Monoclinic SnSi7Ge8 from first principles

The starting structure is that of SiGe (F-43m), with 1/8 of the Si replaced by Sn in one ordered arrangement.

How was it computed?
Structure relaxed by PBE in our DFT code. Also run on that structure: the hybrid HSE06@PBE (GPAW). Relaxed separately: the machine-learned potential MACE-MPA-0.

Computing times, on virtual CPUs of a shared Intel Xeon (Granite Rapids) server
Method | k-points | One run
PBE (our DFT code) | 7×7×2 | 3 min on 4 CPUs
r2SCAN (our DFT code) | 7×7×2 | 4.7 min on 2 CPUs
HSE06@PBE (GPAW) | 4×4×1 | not given
MACE-MPA-0 | n/a | under 1 s on 1 CPU
One run is the wall time to compute the 16-atom cell from scratch, at fixed geometry with those k-points, plus any analysis of its bands, orbitals and charges, which differs between methods.

Where are the atoms?
The crystal is monoclinic (Cm). Its primitive cell in extended XYZ format, in Å:
16
Lattice="-2.0052 1.1523 -6.5458 2.0039 1.1526 -6.5462 0.0009 -13.9052 -0.0031" pbc="T T T"
Si 0 -11.545 -13.035
Si 0 -2.38 -6.586
Si 0 -6.963 -0.027
Si 0 -6.961 -9.832
Si 0 -9.258 -6.54
Si 0.001 -11.487 -3.248
Si 0 -4.743 -3.309
Ge -0.001 -0.009 -7.166
Ge 0 -4.661 -0.876
Ge 0 -6.958 -7.386
Ge 0 -9.227 -4.095
Ge 0.001 -11.557 -0.813
Ge 0 -11.409 -10.632
Ge 0 -2.52 -4.194
Ge -0.001 -4.697 -10.673
Sn -0.001 -0.009 -9.806

What is known of its stability?
At 0 K, MACE-MPA-0 finds no imaginary vibration in a supercell of 64 atoms. In PBE it is unstable against its elements.

What does the calculation predict?
Band gap (eV): PBE gives 0.39, HSE06@PBE gives 0.94
Formation energy (eV/atom): PBE gives 0.044, MACE-MPA-0 gives 0.046
Volume per atom (Å³): PBE gives 22.81, MACE-MPA-0 gives 22.49
Bulk modulus (GPa): MACE-MPA-0 gives 71
Harmonic-mean hole mass (m_e): PBE gives 0.12

In PBE the valence edge is mainly Ge p and Si p.